Relaxed structures: Dy4Pt4BiSb3

In Dy4Pt4BiSb3, every Pt atom was replaced by Ni or Pd. Each began in the structure of Dy4Pt4BiSb3, and the atoms and the lattice relaxed within its symmetry.

Dy4Pt4BiSb3 (P-43m), spin-polarized, relaxed in r2SCAN:
{"group": "P-43m", "cell": {"a": 6.631}, "sites": [["Bi", "1b", 0.5, 0.5, 0.5], ["Dy", "1a", 0, 0, 0], ["Dy", "3c", 0, 0.5, 0.5], ["Pt", "4e", 0.2453, 0.2453, 0.2453], ["Sb", "3d", 0, 0, 0.5]]}

Dy4Ni4BiSb3 (P-43m), spin-polarized, relaxed in r2SCAN:
{"group": "P-43m", "cell": {"a": 6.37}, "sites": [["Bi", "1b", 0.5, 0.5, 0.5], ["Dy", "1a", 0, 0, 0], ["Dy", "3c", 0, 0.5, 0.5], ["Ni", "4e", 0.2453, 0.2453, 0.2453], ["Sb", "3d", 0, 0, 0.5]]}
